Relaxed structures: NbWMo

The crystal structure of NbWMo at 16 GPa was changed from C2/m to P3m1 or Cmme. The composition was held, and the atoms and the lattice relaxed at 16 GPa within each structure's symmetry.

NbWMo (P3m1), at 16 GPa, relaxed in r2SCAN (VASP):
{"group": "P3m1", "cell": {"a": 4.44, "c": 2.727}, "sites": [["Mo", "1c", "2/3", "1/3", 0.6723], ["Nb", "1a", 0, 0, 0.9991], ["W", "1b", "1/3", "2/3", 0.3456]]}

NbWMo (P3m1), at 16 GPa, relaxed in PBEsol (VASP):
{"group": "P3m1", "cell": {"a": 4.41, "c": 2.71}, "sites": [["Mo", "1c", "2/3", "1/3", 0.6727], ["Nb", "1a", 0, 0, 0], ["W", "1b", "1/3", "2/3", 0.3443]]}

NbWMo (Cmme), at 16 GPa, relaxed in r2SCAN (VASP):
{"group": "Cmme", "cell": {"a": 3.139, "b": 4.458, "c": 13.328}, "sites": [["Mo", "4g", 0, 0.25, 0.0801], ["Nb", "4g", 0, 0.25, 0.7517], ["W", "4g", 0, 0.25, 0.4184]]}

NbWMo (Cmme), at 16 GPa, relaxed in PBEsol (VASP):
{"group": "Cmme", "cell": {"a": 3.117, "b": 4.427, "c": 13.24}, "sites": [["Mo", "4g", 0, 0.25, 0.0802], ["Nb", "4g", 0, 0.25, 0.7519], ["W", "4g", 0, 0.25, 0.418]]}
